Crystal record: Er2Mn6As5 (I4/mmm)

The starting structure is that of Ca2Cu6P5 (I4/mmm), with Ca replaced by Er, Cu replaced by Mn, and P replaced by As.

Method
VASP relaxed the atoms and the lattice in PBE, with PBE PAW potentials (Mn_pv, As, Er_3), a 520 eV cutoff, Gaussian smearing of 0.1 eV and 7×7×7 k-points along the computed cell's own vectors. The spins are collinear and spin–orbit coupling is left out, so no moment has an orbital part. An atom's moment is the part within a sphere round it, so the atoms' moments needn't add up to the cell's. In a test, such moments on V to Ni lay typically 0.2 to 0.4 μB from measured ordered moments. In a test, a search of spin orders like the one below ended with antiparallel spins for three in four known antiferromagnets, and with parallel ones for seven in eight ferromagnets.

Computing times, on virtual CPUs of a shared server
Method | k-points | Work | Runs | Total CPU time
PBE (VASP) | 7×7×7 | 1 cell of 13 atoms, relaxed | 7 | 5.1 h
A total includes any relaxation, mostly from another method's geometry, and further runs for band edges, spin states, other properties or references, whose cells and meshes can differ.

The atoms moved far, or the cell changed much in shape, as it relaxed. So its bonds may not be those of the starting structure. The 4f electrons of Er are frozen in the core, as in Er³⁺, so no computed moment includes theirs. By Hund's rules the free ion has 9 μB, from spin and orbit together, and a crystal's field can lower that. The PBE formation energy is against the pure elements, each relaxed by the same method, and has no fitted corrections. In a test on known compounds, such values lay typically 0.05 eV per atom from measured enthalpies, and over 0.18 in one case of ten. It doesn't show whether the crystal is stable against other compounds.

Results
Net spin moment of the 13-atom cell, without the 4f electrons of Er: PBE gives 12.80 μB
Formation energy: PBE gives −0.430 eV/atom
Volume: PBE gives 16.26 Å³ per atom

In PBE the state given has parallel spins, and no gap or one of under 0.1 eV. Its spins started with sizes of 4 μB on Mn. The crystal was first relaxed from a start with parallel spins, and two other patterns of signs were then tried at that geometry. The first state is the one given. The nearest other had antiparallel spins that cancel, and lay 14 meV per atom of Mn above it. An order that wasn't tried may lie lower. The relaxation kept the symmetry of the atoms and their starting spins. Any distortions of under 0.02 Å were then averaged out.

Structure
The crystal is tetragonal, I4/mmm (No. 139), with a = 3.839 Å, c = 28.682 Å. These and the sites are of the conventional cell, and the computed one has 13 atoms.

Element | Site | Position | Spin moment in PBE, without the 4f electrons of Er (μB)
Mn | 4d | 0, 1/2, 1/4 | 2.04
Mn | 8g | 0, 1/2, 0.0507 | 2.21
As | 4e | 0, 0, 0.1992 | −0.06
As | 2b | 0, 0, 1/2 | −0.11
As | 4e | 0, 0, 0.1016 | −0.06
Er | 4e | 0, 0, 0.3491 | −0.04